Relaxed structures: La2NiZnO6

In La2NiZnO6, every La atom was replaced by Y, Sm or Lu. Each began in the structure of La2NiZnO6, and the atoms and the lattice relaxed within its symmetry.

La2NiZnO6 (C2/m), relaxed in vdW-DF3-opt2 (Quantum ESPRESSO):
{"group": "C2/m", "cell": {"a": 9.433, "b": 5.424, "c": 5.557, "beta": 125.47}, "sites": [["La", "4i", 0.2488, 0, 0.7446], ["Ni", "2d", 0, 0.5, 0.5], ["O", "4i", 0.2403, 0.5, 0.8104], ["O", "8j", 0.0387, 0.2573, 0.3004], ["Zn", "2a", 0, 0, 0]]}

La2NiZnO6 (C2/m), relaxed in vdW-DF-cx (SIESTA):
{"group": "C2/m", "cell": {"a": 9.407, "b": 5.403, "c": 5.543, "beta": 125.47}, "sites": [["La", "4i", 0.2489, 0, 0.7454], ["Ni", "2d", 0, 0.5, 0.5], ["O", "4i", 0.2402, 0.5, 0.8075], ["O", "8j", 0.0372, 0.2573, 0.299], ["Zn", "2a", 0, 0, 0]]}

Y2NiZnO6 (C2/m), unstable to distortion according to a learned potential, relaxed in vdW-DF3-opt2 (Quantum ESPRESSO):
{"group": "C2/m", "cell": {"a": 9.225, "b": 5.25, "c": 5.386, "beta": 123.78}, "sites": [["Ni", "2d", 0, 0.5, 0.5], ["O", "4i", 0.2352, 0.5, 0.8398], ["O", "8j", 0.0626, 0.2553, 0.3241], ["Y", "4i", 0.2467, 0, 0.7279], ["Zn", "2a", 0, 0, 0]]}

Lu2NiZnO6 (C2/m), unstable to distortion according to a learned potential, relaxed in vdW-DF-cx (SIESTA):
{"group": "C2/m", "cell": {"a": 9.155, "b": 5.198, "c": 5.318, "beta": 123.0}, "sites": [["Lu", "4i", 0.2462, 0, 0.723], ["Ni", "2d", 0, 0.5, 0.5], ["O", "4i", 0.2331, 0.5, 0.8458], ["O", "8j", 0.0684, 0.2548, 0.3299], ["Zn", "2a", 0, 0, 0]]}

Lu2NiZnO6 (C2/m), held on the lattice of La2NiZnO6, relaxed in PBEsol (our DFT code):
{"group": "C2/m", "cell": {"a": 9.362, "b": 5.389, "c": 5.511, "beta": 125.44}, "sites": [["Lu", "4i", 0.2493, 0, 0.719], ["Ni", "2d", 0, 0.5, 0.5], ["O", "4i", 0.2361, 0.5, 0.8592], ["O", "8j", 0.0701, 0.2589, 0.3352], ["Zn", "2a", 0, 0, 0]]}
